Orthorhombic Hf2TeSO10 from first principles

This crystal was built from TiSO5 (Pnma) by replacing Ti by Hf, then replacing 50% of the S by Te in an ordered pattern.

The geometry is from PBE (VASP, 520 eV cutoff) under symmetry constraints. Single-point runs followed with the hybrid HSE06@PBE (GPAW). Values from the machine-learned potential SevenNet-l3i5 follow a separate relaxation.

Computing times, on virtual CPUs of a shared server
Method | k-points | One run
PBE (VASP) | 2×4×3 | not given
r2SCAN (VASP) | 2×4×3 | not given
HSE06@PBE (GPAW) | 1×2×2 | 3.6 min on 8 CPUs
SevenNet-l3i5 | n/a | 1.7 s on 1 CPU
One run is the wall time to compute the 28-atom cell from scratch, at fixed geometry with those k-points, plus any analysis of its bands, orbitals and charges, which differs between methods.

A machine-learned potential finds that this structure, once disturbed, distorts and gains at least 13 meV per atom. Spin-orbit coupling is left out of the properties listed below, though the crystal holds Te. The formation energy's elemental references include the S8 molecule.

Orthorhombic, Pmc21 (No. 26), with a = 5.735 Å, b = 7.186 Å, c = 12.038 Å
O 2a (0, 0.572, 0.4151), 4c (0.249, 0.728, 0.0023), 2a (0, 0.732, 0.2018), 4c (0.269, 0.080, 0.8740), 4c (0.285, 0.365, 0.1245), 2b (1/2, 0.077, 0.0937), 2b (1/2, 0.226, 0.2766)
Te 2a (0, 0.203, 0.8471)
S 2b (1/2, 0.260, 0.1540)
Hf 2a (0, 0.575, 0.0611), 2b (1/2, 0.120, 0.4489)

Property | Method and value
Band gap (eV) | PBE gives 1.57, HSE06@PBE gives 3.39
Formation energy (eV/atom) | PBE gives −2.058, SevenNet-l3i5 gives −2.050
Volume per atom (Å³) | PBE gives 17.72, SevenNet-l3i5 gives 17.72
Harmonic-mean electron mass (m_e) | PBE gives 1.041

In PBE the gap is nearly direct; the valence edge is mainly O p; the conduction edge is mainly O p and Te s.

At 0 K, SevenNet-l3i5 finds it unstable, with imaginary vibration at the zone centre (down to 77i cm⁻¹).